Relaxed structures: SnGeO4

Hydrostatic pressure was applied to SnGeO4. The atoms and the lattice relaxed at each pressure.

SnGeO4 (P321), at 0.5 GPa, relaxed in r2SCAN (VASP):
{"group": "P321", "cell": {"a": 5.329, "c": 9.856}, "sites": [["Ge", "2d", "1/3", "2/3", 0.0565], ["O", "2d", "1/3", "2/3", 0.2309], ["O", "3e", 0, 0.3844, 0], ["O", "3f", 0, 0.6732, 0.5], ["Sn", "2d", "1/3", "2/3", 0.4249]]}

SnGeO4 (P321), at 0.5 GPa, relaxed in PBEsol (VASP):
{"group": "P321", "cell": {"a": 5.312, "c": 9.852}, "sites": [["Ge", "2d", "1/3", "2/3", 0.0565], ["O", "2d", "1/3", "2/3", 0.2313], ["O", "3e", 0, 0.379, 0], ["O", "3f", 0, 0.6789, 0.5], ["Sn", "2d", "1/3", "2/3", 0.4254]]}

SnGeO4 (P321), at 1 GPa, relaxed in r2SCAN (VASP):
{"group": "P321", "cell": {"a": 5.293, "c": 9.854}, "sites": [["Ge", "2d", "1/3", "2/3", 0.0565], ["O", "2d", "1/3", "2/3", 0.2308], ["O", "3e", 0, 0.3792, 0], ["O", "3f", 0, 0.6766, 0.5], ["Sn", "2d", "1/3", "2/3", 0.4245]]}

SnGeO4 (P321), at 1 GPa, relaxed in PBEsol (VASP):
{"group": "P321", "cell": {"a": 5.276, "c": 9.849}, "sites": [["Ge", "2d", "1/3", "2/3", 0.0565], ["O", "2d", "1/3", "2/3", 0.2311], ["O", "3e", 0, 0.3739, 0], ["O", "3f", 0, 0.6824, 0.5], ["Sn", "2d", "1/3", "2/3", 0.4251]]}

SnGeO4 (P321), at 2 GPa, relaxed in r2SCAN (VASP):
{"group": "P321", "cell": {"a": 5.23, "c": 9.846}, "sites": [["Ge", "2d", "1/3", "2/3", 0.0564], ["O", "2d", "1/3", "2/3", 0.2305], ["O", "3e", 0, 0.3705, 0], ["O", "3f", 0, 0.6824, 0.5], ["Sn", "2d", "1/3", "2/3", 0.4239]]}

SnGeO4 (P321), at 2 GPa, relaxed in PBEsol (VASP):
{"group": "P321", "cell": {"a": 5.212, "c": 9.841}, "sites": [["Ge", "2d", "1/3", "2/3", 0.0565], ["O", "2d", "1/3", "2/3", 0.2309], ["O", "3e", 0, 0.3653, 0], ["O", "3f", 0, 0.6883, 0.5], ["Sn", "2d", "1/3", "2/3", 0.4244]]}
